Relaxed structures: CdZn5O6

In CdZn5O6, one O atom in 12 (next to 1 Cd and 3 Zn) was replaced by N, F or S. All runs used one cell of 24 atoms, in which the atoms and the lattice relaxed.

CdZn5O6 (C222), relaxed in r2SCAN+D4:
{"group": "C222", "cell": {"a": 4.632, "b": 13.809, "c": 4.629}, "sites": [["Cd", "2c", 0, 0.5, 0.5], ["O", "4k", 0.25, 0.25, 0.745], ["O", "8l", 0.2321, 0.0913, 0.2297], ["Zn", "2a", 0, 0, 0], ["Zn", "4g", 0, 0.3283, 0], ["Zn", "4h", 0, 0.1694, 0.5]]}

CdZn5O6 (C222), relaxed in HSE06:
{"group": "C222", "cell": {"a": 4.657, "b": 13.918, "c": 4.656}, "sites": [["Cd", "2c", 0, 0.5, 0.5], ["O", "4k", 0.25, 0.25, 0.7455], ["O", "8l", 0.2332, 0.0907, 0.2313], ["Zn", "2a", 0, 0, 0], ["Zn", "4g", 0, 0.3287, 0], ["Zn", "4h", 0, 0.1694, 0.5]]}

N substituting for O (next to 1 Cd and 3 Zn) in CdZn5O6 (C222), 1 in 12, spin-polarized, relaxed in r2SCAN:
24
Lattice="4.6032 0.0489 4.6284 -4.6528 -0.0082 4.6782 2.2707 -6.9332 -0.0433" pbc="T T T"
O 1.143 -3.46 1.167
Zn 2.32 -4.596 2.301
Zn -0.029 -2.354 2.308
Cd -2.288 -0.009 2.37
Cd 2.306 0 2.351
O -1.199 -3.454 3.447
O 3.428 -3.414 3.445
O 1.194 -5.625 3.553
O 1.015 -1.233 3.565
Zn 2.247 -6.894 4.627
Zn 4.58 -4.512 4.623
Zn -2.361 -2.382 4.641
Zn 2.262 -2.354 4.634
Zn -0.065 -4.569 4.654
Zn -4.614 -0.031 4.702
N -1.331 -5.645 5.671
O 3.335 -5.631 5.689
O -1.143 -1.226 5.708
O 3.498 -1.227 5.679
O 1.103 -3.428 5.807
Zn 2.255 -4.549 6.947
Zn -0.063 -2.338 6.954
O 1.155 -5.638 8.196
O 1.005 -1.236 8.186

N substituting for O (next to 1 Cd and 3 Zn) in CdZn5O6 (C222), 1 in 12, spin-polarized, relaxed in PBEsol:
24
Lattice="4.6014 0.0181 4.6029 -4.6186 0.0001 4.6201 2.2915 -6.9836 -0.0179" pbc="T T T"
Zn 0.038 -0.006 0.036
O 1.138 -3.479 1.168
Cd 0.001 -6.98 2.314
Zn 2.326 -4.627 2.269
Zn -0.011 -2.354 2.301
O -1.164 -3.481 3.425
O 3.44 -3.472 3.433
O 1.222 -5.676 3.539
O 1.055 -1.258 3.546
Zn 2.283 -6.963 4.596
Zn -0.043 -4.603 4.634
Zn 4.597 -4.579 4.598
Zn -2.321 -2.392 4.605
Zn 2.287 -2.382 4.602
N -1.269 -5.702 5.652
O 3.361 -5.7 5.662
O -1.085 -1.264 5.664
O 3.511 -1.257 5.656
O 1.141 -3.478 5.771
Cd -0.046 -6.971 6.882
Zn 2.286 -4.608 6.908
Zn -0.021 -2.364 6.906
O 1.205 -5.717 8.145
O 1.042 -1.264 8.139

N substituting for O (next to 1 Cd and 3 Zn) in CdZn5O6 (C222), 1 in 12, spin-polarized, relaxed in r2SCAN+D4:
24
Lattice="4.5876 0.0506 4.6142 -4.6387 -0.0084 4.6655 2.2619 -6.9109 -0.0448" pbc="T T T"
O 1.14 -3.448 1.163
Zn 2.313 -4.581 2.292
Zn -0.03 -2.347 2.301
Cd 2.298 0.001 2.346
Cd -2.279 -0.009 2.365
O -1.196 -3.443 3.436
O 3.415 -3.402 3.433
O 1.189 -5.604 3.543
O 1.009 -1.229 3.555
Zn 2.238 -6.87 4.614
Zn -0.068 -4.553 4.641
Zn 4.564 -4.495 4.609
Zn -2.356 -2.375 4.627
Zn 2.253 -2.347 4.62
Zn -4.599 -0.03 4.69
N -1.327 -5.629 5.654
O 3.322 -5.611 5.671
O -1.142 -1.221 5.69
O 3.485 -1.222 5.66
O 1.097 -3.417 5.789
Zn 2.246 -4.534 6.926
Zn -0.066 -2.33 6.933
O 1.149 -5.618 8.173
O 0.999 -1.23 8.16

N substituting for O (next to 1 Cd and 3 Zn) in CdZn5O6 (C222), 1 in 12, spin-polarized, relaxed in HSE06:
24
Lattice="4.6286 0.0454 4.6386 -4.6763 -0.0038 4.6863 2.2889 -6.9733 -0.0433" pbc="T T T"
Zn 0.029 -0.038 0.02
O 1.142 -3.476 1.166
Zn 2.322 -4.609 2.314
Zn -0.033 -2.366 2.313
Cd -2.309 -0.003 2.372
Cd 2.337 -0.015 2.358
O -1.201 -3.476 3.461
O 3.451 -3.433 3.455
O 1.202 -5.675 3.554
O 1.032 -1.23 3.559
Zn 2.268 -6.936 4.632
Zn 4.606 -4.546 4.632
Zn 2.281 -2.36 4.644
Zn -0.037 -4.587 4.658
Zn -2.371 -2.393 4.653
N -1.338 -5.668 5.677
O 3.359 -5.673 5.706
O -1.146 -1.229 5.724
O 3.508 -1.228 5.705
O 1.122 -3.445 5.821
Zn 2.276 -4.576 6.963
Zn -0.052 -2.352 6.97
O 1.158 -5.676 8.203
O 1.023 -1.238 8.2

F substituting for O (next to 1 Cd and 3 Zn) in CdZn5O6 (C222), 1 in 12, relaxed in r2SCAN:
24
Lattice="4.6646 0.0138 4.666 -4.6778 -0.0046 4.6792 2.3218 -6.9833 -0.0102" pbc="T T T"
O 1.164 -3.497 1.184
Zn -0.013 -2.355 2.329
Zn 2.236 -4.503 2.443
Cd 2.363 -0.048 2.371
O -1.18 -3.5 3.48
O 3.507 -3.475 3.484
O 1.24 -5.719 3.597
O 1.071 -1.284 3.598
Zn 0.094 -4.472 4.575
Zn 4.561 -0.1 4.556
Zn 4.657 -4.592 4.674
Zn -2.341 -2.401 4.678
Zn 2.33 -2.378 4.69
Zn 0.009 -0.008 4.689
F -1.296 -5.665 5.715
O 3.401 -5.7 5.73
O -1.096 -1.275 5.741
O 3.573 -1.262 5.753
O 1.162 -3.493 5.87
Cd 4.638 -6.971 7.002
Zn 2.333 -4.63 7
Zn -0.008 -2.367 6.998
O 1.237 -5.703 8.268
O 1.078 -1.283 8.265

F substituting for O (next to 1 Cd and 3 Zn) in CdZn5O6 (C222), 1 in 12, relaxed in PBEsol:
24
Lattice="4.6558 0.0147 4.6578 -4.67 -0.0043 4.672 2.3173 -6.9775 -0.0113" pbc="T T T"
O 1.161 -3.493 1.178
Zn -0.014 -2.354 2.325
Zn 2.229 -4.497 2.441
Cd 2.367 -0.056 2.376
O -1.181 -3.496 3.474
O 3.501 -3.47 3.478
O 1.234 -5.719 3.587
O 1.067 -1.279 3.59
Zn 4.551 -0.101 4.546
Zn 0.095 -4.468 4.564
Zn 4.647 -4.588 4.666
Zn -2.338 -2.396 4.67
Zn 2.324 -2.374 4.681
Zn 0.008 -0.006 4.681
F -1.289 -5.67 5.713
O 3.394 -5.696 5.72
O -1.097 -1.27 5.731
O 3.563 -1.258 5.745
O 1.159 -3.488 5.86
Cd 4.627 -6.963 6.987
Zn 2.329 -4.626 6.987
Zn -0.009 -2.361 6.985
O 1.078 -1.277 8.248
O 1.231 -5.697 8.252

F substituting for O (next to 1 Cd and 3 Zn) in CdZn5O6 (C222), 1 in 12, relaxed in r2SCAN+D4:
24
Lattice="4.6513 0.0127 4.6528 -4.6634 -0.0051 4.6649 2.3154 -6.9614 -0.0087" pbc="T T T"
O 1.161 -3.487 1.181
Zn -0.012 -2.349 2.323
Zn 2.231 -4.492 2.437
Cd 2.352 -0.045 2.361
O -1.176 -3.489 3.47
O 3.498 -3.465 3.474
O 1.238 -5.704 3.589
O 1.069 -1.282 3.588
Zn 4.549 -0.099 4.544
Zn 0.094 -4.459 4.563
Zn 4.644 -4.578 4.662
Zn -2.333 -2.395 4.665
Zn 2.325 -2.373 4.677
Zn 0.01 -0.01 4.676
O 3.392 -5.683 5.714
F -1.295 -5.645 5.695
O -1.093 -1.272 5.725
O 3.564 -1.26 5.737
O 1.159 -3.483 5.854
Cd 4.625 -6.95 6.983
Zn 2.327 -4.617 6.981
Zn -0.007 -2.359 6.978
O 1.234 -5.686 8.244
O 1.077 -1.281 8.243

F substituting for O (next to 1 Cd and 3 Zn) in CdZn5O6 (C222), 1 in 12, relaxed in HSE06:
24
Lattice="4.6825 0.0151 4.6846 -4.6972 -0.0035 4.6993 2.3311 -7.0094 -0.0123" pbc="T T T"
O 1.165 -3.509 1.188
Cd -0.025 -7.008 2.346
Zn -0.014 -2.359 2.337
Cd 2.378 -0.057 2.383
Zn 2.245 -4.517 2.451
O -1.184 -3.511 3.493
O 3.518 -3.487 3.501
O 1.237 -5.736 3.602
O 1.077 -1.282 3.608
Zn 0.092 -4.489 4.594
Zn 4.582 -0.108 4.576
Zn 4.675 -4.618 4.69
Zn -2.352 -2.404 4.697
Zn 2.337 -2.38 4.709
Zn 0.006 -0.002 4.707
F -1.297 -5.682 5.743
O 3.42 -5.727 5.763
O -1.103 -1.276 5.769
O 3.577 -1.258 5.782
O 1.167 -3.506 5.889
Zn 2.339 -4.648 7.03
Zn -0.009 -2.377 7.025
O 1.238 -5.735 8.297
O 1.086 -1.28 8.287

S substituting for O (next to 1 Cd and 3 Zn) in CdZn5O6 (C222), 1 in 12, relaxed in r2SCAN:
24
Lattice="4.7151 0.0379 4.7076 -4.7426 -0.0042 4.7351 2.3328 -6.9594 -0.0322" pbc="T T T"
O 1.111 -3.403 1.176
Zn -0.06 -2.286 2.325
Cd -0.031 -6.919 2.391
Zn 2.238 -4.413 2.463
Cd 2.495 -0.204 2.477
O -1.219 -3.436 3.446
O 3.521 -3.383 3.549
O 1.248 -5.65 3.62
O 1.04 -1.301 3.664
Zn 0.086 -4.397 4.594
Zn 4.617 -0.119 4.589
Zn 2.324 -6.94 4.7
Zn 4.698 -4.551 4.694
Zn -2.394 -2.399 4.694
Zn 2.331 -2.35 4.764
S -1.28 -5.705 5.818
O 3.426 -5.668 5.773
O -1.079 -1.331 5.76
O 3.53 -1.204 5.798
O 1.206 -3.46 5.914
Zn -0.006 -2.413 7.044
Zn 2.333 -4.609 7.071
O 1.194 -5.663 8.315
O 1.062 -1.285 8.274

S substituting for O (next to 1 Cd and 3 Zn) in CdZn5O6 (C222), 1 in 12, relaxed in PBEsol:
24
Lattice="4.701 0.0356 4.6952 -4.7271 -0.0035 4.7213 2.3277 -6.9641 -0.0305" pbc="T T T"
O 1.11 -3.408 1.173
Zn -0.055 -2.287 2.321
Cd -0.029 -6.925 2.384
Zn 2.234 -4.422 2.457
Cd 2.479 -0.191 2.46
O -1.213 -3.437 3.441
O 3.514 -3.393 3.542
O 1.245 -5.661 3.61
O 1.041 -1.296 3.653
Zn 0.087 -4.407 4.583
Zn 4.6 -0.124 4.573
Zn 2.321 -6.944 4.69
Zn 4.688 -4.56 4.684
Zn -2.383 -2.398 4.685
Zn 2.326 -2.351 4.746
O -1.075 -1.326 5.749
S -1.28 -5.708 5.796
O 3.42 -5.674 5.762
O 3.52 -1.207 5.786
O 1.203 -3.464 5.899
Zn -0.006 -2.412 7.026
Zn 2.33 -4.613 7.054
O 1.193 -5.669 8.292
O 1.064 -1.287 8.252

S substituting for O (next to 1 Cd and 3 Zn) in CdZn5O6 (C222), 1 in 12, relaxed in r2SCAN+D4:
24
Lattice="4.7027 0.0391 4.6944 -4.7311 -0.0047 4.7228 2.3256 -6.9308 -0.033" pbc="T T T"
O 1.106 -3.388 1.171
Zn -0.061 -2.275 2.318
Cd -0.032 -6.889 2.387
Zn 2.232 -4.393 2.456
Cd 2.491 -0.207 2.472
O -1.218 -3.422 3.435
O 3.511 -3.366 3.539
O 1.245 -5.625 3.61
O 1.035 -1.297 3.654
Zn 0.085 -4.376 4.58
Zn 4.605 -0.116 4.576
Zn 2.317 -6.911 4.687
Zn 4.684 -4.531 4.68
Zn -2.39 -2.391 4.68
Zn 2.324 -2.34 4.752
O -1.077 -1.327 5.742
S -1.276 -5.681 5.803
O 3.416 -5.644 5.756
O 3.519 -1.195 5.781
O 1.202 -3.446 5.899
Zn -0.007 -2.404 7.025
Zn 2.326 -4.592 7.051
O 1.189 -5.638 8.293
O 1.057 -1.279 8.251

S substituting for O (next to 1 Cd and 3 Zn) in CdZn5O6 (C222), 1 in 12, relaxed in HSE06:
24
Lattice="4.7282 0.0335 4.7219 -4.7523 -0.0032 4.746 2.3426 -7.0041 -0.0287" pbc="T T T"
O 1.119 -3.428 1.184
Zn -0.054 -2.305 2.335
Cd -0.027 -6.966 2.393
Zn 2.246 -4.446 2.477
Cd 2.484 -0.185 2.468
O -1.214 -3.458 3.463
O 1.249 -5.698 3.625
O 3.534 -3.413 3.564
O 1.058 -1.301 3.669
Zn 0.095 -4.436 4.608
Zn 4.625 -0.132 4.598
Zn 2.338 -6.987 4.716
Zn 4.715 -4.59 4.711
Zn -2.393 -2.409 4.711
Zn 2.342 -2.362 4.777
S -1.287 -5.74 5.827
O 3.445 -5.716 5.802
O -1.084 -1.327 5.792
O 3.542 -1.215 5.823
O 1.212 -3.482 5.93
Zn 2.343 -4.638 7.092
Zn -0.002 -2.424 7.065
O 1.2 -5.717 8.333
O 1.077 -1.292 8.295
